Relaxed structures: HgTe

Biaxial strain was applied to HgTe in the (0001) plane. Positive strain is tensile. The atoms and the rest of the lattice relaxed, so that the only stress is the imposed one.

HgTe (P3221), +0.75% biaxial strain in the (0001) plane, relaxed in PBEsol:
{"group": "P3_221", "cell": {"a": 4.545, "c": 10.088}, "sites": [["Hg", "3a", 0, 0.3558, "1/3"], ["Te", "3b", 0, 0.4609, "5/6"]]}

HgTe (P3221), +1.5% biaxial strain in the (0001) plane, relaxed in PBEsol:
{"group": "P3_221", "cell": {"a": 4.579, "c": 10.021}, "sites": [["Hg", "3a", 0, 0.3555, "1/3"], ["Te", "3b", 0, 0.4634, "5/6"]]}

HgTe (P3221), +2.25% biaxial strain in the (0001) plane, relaxed in PBEsol:
{"group": "P3_221", "cell": {"a": 4.613, "c": 9.955}, "sites": [["Hg", "3a", 0, 0.3548, "1/3"], ["Te", "3b", 0, 0.4658, "5/6"]]}

HgTe (P3221), +2.25% biaxial strain in the (0001) plane, other dimensions held, relaxed in PBEsol:
{"group": "P3_221", "cell": {"a": 4.613, "c": 10.156}, "sites": [["Hg", "3a", 0, 0.3498, "1/3"], ["Te", "3b", 0, 0.4711, "5/6"]]}
